Relaxed structures: TiGeO4

In TiGeO4, every Ti atom was replaced by Zr, Sn or Hf. Each began in the structure of TiGeO4, and the atoms and the lattice relaxed within its symmetry.

TiGeO4 (I-4m2), relaxed in HSE06 (our DFT code):
{"group": "I-4m2", "cell": {"a": 3.691, "c": 9.598}, "sites": [["Ge", "2c", 0, 0.5, 0.25], ["O", "4e", 0, 0, 0.208], ["O", "4f", 0, 0.5, 0.0538], ["Ti", "2a", 0, 0, 0]]}

TiGeO4 (I-4m2), relaxed in OFR2 (VASP):
{"group": "I-4m2", "cell": {"a": 3.704, "c": 9.67}, "sites": [["Ge", "2c", 0, 0.5, 0.25], ["O", "4e", 0, 0, 0.2074], ["O", "4f", 0, 0.5, 0.0537], ["Ti", "2a", 0, 0, 0]]}

ZrGeO4 (I-4m2), relaxed in HSE06 (our DFT code):
{"group": "I-4m2", "cell": {"a": 3.814, "c": 10.155}, "sites": [["Ge", "2c", 0, 0.5, 0.25], ["O", "4e", 0, 0, 0.2138], ["O", "4f", 0, 0.5, 0.0658], ["Zr", "2a", 0, 0, 0]]}

ZrGeO4 (I-4m2), relaxed in OFR2 (VASP):
{"group": "I-4m2", "cell": {"a": 3.821, "c": 10.234}, "sites": [["Ge", "2c", 0, 0.5, 0.25], ["O", "4e", 0, 0, 0.2128], ["O", "4f", 0, 0.5, 0.0656], ["Zr", "2a", 0, 0, 0]]}

SnGeO4 (I-4m2), relaxed in HSE06 (our DFT code):
{"group": "I-4m2", "cell": {"a": 3.85, "c": 9.658}, "sites": [["Ge", "2c", 0, 0.5, 0.25], ["O", "4e", 0, 0, 0.2151], ["O", "4f", 0, 0.5, 0.058], ["Sn", "2a", 0, 0, 0]]}

SnGeO4 (I-4m2), relaxed in OFR2 (VASP):
{"group": "I-4m2", "cell": {"a": 3.875, "c": 9.693}, "sites": [["Ge", "2c", 0, 0.5, 0.25], ["O", "4e", 0, 0, 0.2155], ["O", "4f", 0, 0.5, 0.0575], ["Sn", "2a", 0, 0, 0]]}

HfGeO4 (I-4m2), relaxed in HSE06 (our DFT code):
{"group": "I-4m2", "cell": {"a": 3.815, "c": 10.075}, "sites": [["Ge", "2c", 0, 0.5, 0.25], ["Hf", "2a", 0, 0, 0], ["O", "4e", 0, 0, 0.2136], ["O", "4f", 0, 0.5, 0.0643]]}

HfGeO4 (I-4m2), relaxed in AM05 (VASP):
{"group": "I-4m2", "cell": {"a": 3.82, "c": 10.155}, "sites": [["Ge", "2c", 0, 0.5, 0.25], ["Hf", "2a", 0, 0, 0], ["O", "4e", 0, 0, 0.2105], ["O", "4f", 0, 0.5, 0.0622]]}

HfGeO4 (I-4m2), relaxed in OFR2 (VASP):
{"group": "I-4m2", "cell": {"a": 3.812, "c": 10.081}, "sites": [["Ge", "2c", 0, 0.5, 0.25], ["Hf", "2a", 0, 0, 0], ["O", "4e", 0, 0, 0.2122], ["O", "4f", 0, 0.5, 0.0626]]}

HfGeO4 (I-4m2), held on the lattice of TiGeO4, relaxed in HSE06 (our DFT code):
{"group": "I-4m2", "cell": {"a": 3.691, "c": 9.597}, "sites": [["Ge", "2c", 0, 0.5, 0.25], ["Hf", "2a", 0, 0, 0], ["O", "4e", 0, 0, 0.2207], ["O", "4f", 0, 0.5, 0.0615]]}

HfGeO4 (I-4m2), held on the lattice of TiGeO4, relaxed in PBEsol (our DFT code):
{"group": "I-4m2", "cell": {"a": 3.7, "c": 9.673}, "sites": [["Ge", "2c", 0, 0.5, 0.25], ["Hf", "2a", 0, 0, 0], ["O", "4e", 0, 0, 0.2188], ["O", "4f", 0, 0.5, 0.0612]]}

HfGeO4 (I-4m2), held on the lattice of TiGeO4, relaxed in r2SCAN (our DFT code):
{"group": "I-4m2", "cell": {"a": 3.702, "c": 9.611}, "sites": [["Ge", "2c", 0, 0.5, 0.25], ["Hf", "2a", 0, 0, 0], ["O", "4e", 0, 0, 0.2208], ["O", "4f", 0, 0.5, 0.0611]]}

HfGeO4 (I-4m2), held on the lattice of TiGeO4, relaxed in OFR2 (VASP):
{"group": "I-4m2", "cell": {"a": 3.704, "c": 9.669}, "sites": [["Ge", "2c", 0, 0.5, 0.25], ["Hf", "2a", 0, 0, 0], ["O", "4e", 0, 0, 0.2184], ["O", "4f", 0, 0.5, 0.0606]]}
